Crystal record: CoPtNi4 (C2/m)

This crystal was built from FePdNi4 (C2/m) by replacing Pd by Pt, then replacing Fe by Co.

Method
PBEsol: plane-wave DFT (VASP), gave the structure
MACE-MPA-0: machine-learned potential, relaxed for itself
OFR2: meta-GGA DFT (VASP), at the PBEsol geometry
r2SCAN: meta-GGA DFT (VASP), at the PBEsol geometry

Computing times, on virtual CPUs of a shared Intel Xeon server
Method | k-points | One run
PBEsol (VASP) | 12×12×8 | not given
OFR2 (VASP) | 12×12×8 | not given
r2SCAN (VASP) | 12×12×8 | not given
MACE-MPA-0 | n/a | under 1 s on 1 CPU
PBEsol+DMFT (w2dynamics) | 10×10×8 | 9.4 min on 16 CPUs
One run is the wall time to compute the 6-atom cell from scratch, at fixed geometry with those k-points, plus any analysis of its bands, orbitals and charges, which differs between methods. DMFT's k-points and times are for primitive cells, which can have fewer atoms, and one run covers its bands and all the iterations of its loop.

OFR2 is an orbital-free form of r2SCAN, made for metals, which takes the density's Laplacian in place of the kinetic energy density. The density of states is a broadened average over interpolated bands, and can be 20% or more from the value at the Fermi level itself. The spins were started parallel, and another order may lie lower.

Structure
The crystal is monoclinic (C2/m). Its primitive cell in extended XYZ format, in Å:
6
Lattice="-1.26 -1.7773 -3.757 -1.26 1.7773 -3.757 5.0557 0 0.0006" pbc="T T T"
Co 0 0 0
Ni -0.032 0 -2.476
Ni 2.568 0 -5.037
Ni 2.583 0 -2.527
Ni -0.047 0 -4.987
Pt 2.528 0 0

Stability
At 0 K, MACE-MPA-0 finds no imaginary vibration in a supercell of 48 atoms.

Properties
Property | Method and value
Formation energy (eV/atom) | PBEsol gives −0.045, MACE-MPA-0 gives −0.040
Spin moment per atom (μB) | PBEsol gives 0.79, OFR2 gives 0.81, r2SCAN gives 0.88
Volume per atom (Å³) | PBEsol gives 11.25, MACE-MPA-0 gives 11.83
Bulk modulus (GPa) | MACE-MPA-0 gives 219
Density of states at E_F (states/eV per atom) | PBEsol gives 1.23, OFR2 gives 1.09, r2SCAN gives 0.90

It has no band gap in PBEsol, and the states at the Fermi level are mainly Ni d and Co d. Dynamical mean-field theory (PBEsol+DMFT in w2dynamics; U = 7.3 eV and J = 0.88 eV on Co d; U = 8.5 eV and J = 0.93 eV on Ni d) describes the paramagnet at 600 K. Such results depend on U and J. The paramagnet is a metal whose quasiparticles are damped, so its mass enhancement is rough. It has a mass enhancement of 2.6 and unscreened d moments of up to 1.4 μB.